Relaxed structures: La4InTe3

Films of La4InTe3 with (100) faces were cut to different thicknesses. Each has the bulk's composition, and bare surfaces. Indices refer to the conventional cell of the ordered crystal (I4/mmm). The in-plane lattice was held at the bulk's, and all atoms relaxed.

The (100) surface of La4InTe3 (I4/mmm), 6.4 Å film, relaxed in r2SCAN:
16
Lattice="6.5173 0 0 0 13.0797 0 0 0 16.2041" pbc="T T F"
Te 3.259 0 6.212
Te 0 3.283 6.235
Te 0 9.796 6.235
In 3.259 6.54 6.515
La 0 0 6.585
La 3.259 3.295 6.714
La 0 6.54 6.716
La 3.259 9.785 6.714
La 3.259 0 9.488
La 0 3.245 9.49
La 0 9.834 9.49
La 3.259 6.54 9.619
In 0 0 9.689
Te 3.259 3.257 9.969
Te 0 6.54 9.993
Te 3.259 9.823 9.969

The (100) surface of La4InTe3 (I4/mmm), 6.4 Å film, relaxed in PBEsol:
16
Lattice="6.408 0 0 0 12.8397 0 0 0 16.2041" pbc="T T F"
Te 3.204 0 6.215
Te 0 3.23 6.245
Te 0 9.609 6.245
In 3.204 6.42 6.535
La 0 0 6.573
La 3.204 3.194 6.75
La 3.204 9.645 6.75
La 0 6.42 6.764
La 3.204 0 9.44
La 0 3.226 9.454
La 0 9.614 9.454
La 3.204 6.42 9.631
In 0 0 9.669
Te 3.204 3.19 9.959
Te 0 6.42 9.989
Te 3.204 9.65 9.959

The (100) surface of La4InTe3 (I4/mmm), 9.6 Å film, relaxed in r2SCAN:
24
Lattice="6.5173 0 0 0 13.0797 0 0 0 19.4082" pbc="T T F"
Te 3.259 0 6.281
Te 0 3.271 6.306
Te 0 9.808 6.306
La 0 6.54 6.533
In 3.259 6.54 6.468
La 0 0 6.609
La 3.259 3.274 6.596
La 3.259 9.806 6.596
In 0 0 9.704
La 3.259 0 9.704
La 0 3.198 9.704
Te 3.259 3.267 9.704
Te 0 6.54 9.704
La 3.259 6.54 9.704
Te 3.259 9.812 9.704
La 0 9.882 9.704
La 0 0 12.8
La 3.259 3.274 12.812
La 3.259 9.806 12.812
La 0 6.54 12.875
In 3.259 6.54 12.94
Te 3.259 0 13.127
Te 0 3.271 13.102
Te 0 9.808 13.102

The (100) surface of La4InTe3 (I4/mmm), 9.6 Å film, relaxed in PBEsol:
24
Lattice="6.408 0 0 0 12.8397 0 0 0 19.4082" pbc="T T F"
Te 3.204 0 6.344
Te 0 3.218 6.354
Te 0 9.622 6.354
In 3.204 6.42 6.512
La 0 0 6.631
La 3.204 3.181 6.648
La 0 6.42 6.591
La 3.204 9.659 6.648
In 0 0 9.704
La 3.204 0 9.704
La 0 3.174 9.704
Te 3.204 3.208 9.704
Te 0 6.42 9.704
La 3.204 6.42 9.704
Te 3.204 9.632 9.704
La 0 9.666 9.704
La 0 0 12.777
La 3.204 3.181 12.76
La 0 6.42 12.817
La 3.204 9.659 12.76
In 3.204 6.42 12.897
Te 3.204 0 13.064
Te 0 3.218 13.054
Te 0 9.622 13.054

The (100) surface of La4InTe3 (I4/mmm), 12.8 Å film, relaxed in r2SCAN:
32
Lattice="6.5173 0 0 0 13.0797 0 0 0 22.6124" pbc="T T F"
Te 3.259 0 6.227
Te 0 3.267 6.265
Te 0 9.813 6.265
In 3.259 6.54 6.438
La 0 6.54 6.543
La 0 0 6.607
La 3.259 3.281 6.605
La 3.259 9.798 6.605
La 3.259 0 9.628
La 0 3.233 9.641
La 0 9.847 9.641
In 0 0 9.708
Te 3.259 3.277 9.737
Te 0 6.54 9.716
La 3.259 6.54 9.673
Te 3.259 9.803 9.737
La 0 0 12.939
Te 3.259 0 12.896
Te 0 3.263 12.875
In 3.259 6.54 12.905
Te 0 9.817 12.875
La 3.259 3.307 12.971
La 0 6.54 12.984
La 3.259 9.772 12.971
La 0 3.259 16.007
La 3.259 6.54 16.006
La 0 9.821 16.007
La 3.259 0 16.069
In 0 0 16.174
Te 3.259 3.273 16.348
Te 3.259 9.807 16.348
Te 0 6.54 16.386

The (100) surface of La4InTe3 (I4/mmm), 12.8 Å film, relaxed in PBEsol:
32
Lattice="6.408 0 0 0 12.8397 0 0 0 22.6124" pbc="T T F"
Te 3.204 0 6.305
Te 0 3.215 6.335
Te 0 9.625 6.335
In 3.204 6.42 6.508
La 0 0 6.65
La 0 6.42 6.638
La 3.204 3.181 6.696
La 3.204 9.658 6.696
La 3.204 0 9.647
In 0 0 9.734
La 0 3.209 9.66
La 3.204 6.42 9.705
La 0 9.631 9.66
Te 3.204 3.216 9.779
Te 0 6.42 9.758
Te 3.204 9.623 9.779
Te 0 3.203 12.834
Te 0 9.636 12.834
La 0 0 12.908
Te 3.204 0 12.854
In 3.204 6.42 12.878
La 3.204 3.211 12.953
La 0 6.42 12.965
La 3.204 9.629 12.953
La 0 3.238 15.916
La 0 9.601 15.916
La 3.204 0 15.974
La 3.204 6.42 15.963
In 0 0 16.105
Te 3.204 3.205 16.278
Te 0 6.42 16.307
Te 3.204 9.635 16.278

The (100) surface of La4InTe3 (I4/mmm), 16.0 Å film, relaxed in r2SCAN:
40
Lattice="6.5173 0 0 0 13.0797 0 0 0 25.8165" pbc="T T F"
Te 3.259 0 6.216
Te 0 3.268 6.254
Te 0 9.812 6.254
In 3.259 6.54 6.41
La 0 6.54 6.488
La 0 0 6.574
La 3.259 3.289 6.551
La 3.259 9.791 6.551
La 3.259 0 9.628
La 0 3.225 9.645
La 0 9.855 9.645
In 0 0 9.669
Te 3.259 3.271 9.683
Te 0 6.54 9.652
La 3.259 6.54 9.662
Te 3.259 9.808 9.683
La 0 0 12.908
Te 3.259 0 12.908
Te 0 3.266 12.908
La 3.259 3.284 12.908
La 0 6.54 12.908
In 3.259 6.54 12.908
Te 0 9.813 12.908
La 3.259 9.795 12.908
In 0 0 16.147
Te 3.259 3.271 16.134
Te 3.259 9.808 16.134
La 3.259 0 16.189
La 0 3.225 16.172
Te 0 6.54 16.164
La 3.259 6.54 16.155
La 0 9.855 16.172
La 0 0 19.242
La 3.259 3.289 19.266
La 0 6.54 19.329
La 3.259 9.791 19.266
In 3.259 6.54 19.406
Te 3.259 0 19.6
Te 0 3.268 19.562
Te 0 9.812 19.562

The (100) surface of La4InTe3 (I4/mmm), 16.0 Å film, relaxed in PBEsol:
40
Lattice="6.408 0 0 0 12.8397 0 0 0 25.8165" pbc="T T F"
Te 3.204 0 6.333
Te 0 3.215 6.355
Te 0 9.625 6.355
In 3.204 6.42 6.505
La 0 6.42 6.599
La 0 0 6.651
La 3.204 3.187 6.662
La 3.204 9.652 6.662
In 0 0 9.728
La 3.204 0 9.68
La 0 3.204 9.695
Te 3.204 3.212 9.744
Te 0 6.42 9.711
La 3.204 6.42 9.714
La 0 9.636 9.695
Te 3.204 9.628 9.744
La 0 0 12.908
Te 3.204 0 12.908
Te 0 3.207 12.908
La 3.204 3.189 12.908
La 0 6.42 12.908
In 3.204 6.42 12.908
Te 0 9.632 12.908
La 3.204 9.651 12.908
In 0 0 16.088
La 3.204 0 16.136
La 0 3.204 16.121
Te 3.204 3.212 16.072
Te 0 6.42 16.105
La 3.204 6.42 16.103
La 0 9.636 16.121
Te 3.204 9.628 16.072
La 0 0 19.165
La 3.204 3.187 19.154
La 0 6.42 19.217
La 3.204 9.652 19.154
In 3.204 6.42 19.312
Te 3.204 0 19.484
Te 0 3.215 19.462
Te 0 9.625 19.462
